Crystal record: CsMnBiCl6 (P312)

The starting structure is a calculated one from the Alexandria database (agm005100317).

Structure relaxed by PBEsol in the program VASP. Also run on that structure: the hybrid HSE06 (VASP). Relaxed separately: the machine-learned potential PET-OMat-S.

Computing times, on virtual CPUs of a shared AMD EPYC server
Method | k-points | One run
PBEsol (VASP) | 5×5×4 | not given
r2SCAN (VASP) | 5×5×4 | not given
TASK (VASP) | 5×5×4 | not given
r2SCAN0 (VASP) | 3×3×2 | not given
HSE06 (VASP) | 3×3×2 | not given
HSE06+BSE (VASP) | 4×4×3 | not given
PET-OMat-S | n/a | under 1 s on 1 CPU
PBEsol+DMFT (w2dynamics) | 6×6×4 | 14 min on 8 CPUs
One run is the wall time to compute the 9-atom cell from scratch, at fixed geometry with those k-points, plus any analysis of its bands, orbitals and charges, which differs between methods. The time of a method with +BSE in its name includes its semilocal bands and screening, but not the run whose gap it borrows. DMFT's k-points and times are for primitive cells, which can have fewer atoms, and one run covers its bands and all the iterations of its loop.

Spin-orbit coupling is left out of the properties listed below, though the crystal holds Bi. The formation energy's elemental references include antiferromagnetic fcc Mn. The spins were started parallel, and another order may lie lower.

The crystal is trigonal, P312 (No. 149), with a = 6.826 Å, c = 7.564 Å. Its sites are Cl 6l (0.3869, 0.0225, 0.304); Mn 1f (2/3, 1/3, 1/2); Cs 1a (0, 0, 0); Bi 1d (1/3, 2/3, 1/2).

Property | PBEsol | HSE06 | PET-OMat-S
Band gap (eV) | 2.37 | 4.62 | n/a
Formation energy (eV/atom) | −1.305 | n/a | −1.490
Spin moment per atom (μB) | 0.56 | 0.56 | n/a
Volume per atom (Å³) | 33.91 | n/a | 35.99

In PBEsol the valence edge is mainly Mn d and Cl p; the conduction edge is mainly Mn d. Dynamical mean-field theory (PBEsol+DMFT in w2dynamics; U = 6.8 eV and J = 0.76 eV on Mn d; a static U of 4 eV on Cl p) describes the paramagnet at 600 K. Such results depend on U and J, and a gap is typically 0.6 eV off. The paramagnet is an insulator, whose states are 47% Mn d just below the gap and 0% just above. It has a gap of about 3.9 eV and unscreened d moments of up to 4.9 μB. Excitons were added by the Bethe-Salpeter equation (HSE06+BSE, in VASP), on r2SCAN bands moved rigidly to the gap of HSE06. In tests, such excitons' binding energies lay 10 to 90% above those of published calculations. The ions are held still. In a polar crystal their screening weakens the real binding, at times severalfold if it is well under 1 eV. In a magnet the binding energy is rough, and excitons that flip a spin are left out. The equation's k-mesh and limited bands can put its refractive index 5% off, or 10% near the absorption edge. HSE06's gap is often 1 to 3 eV too narrow in a wide-gap crystal, and about 1 eV in a thin film, which puts the excitons too low by as much, and an index up to 15% too high. In HSE06+BSE, the lowest direct exciton's binding energy is 1.33 eV, the lowest bright exciton's energy is 3.30 eV and the mean refractive index at 589 nm is 1.87. The binding energy counts from the smallest direct gap, and that exciton is bright.

At 0 K, PBEsol finds no imaginary vibration at the zone centre.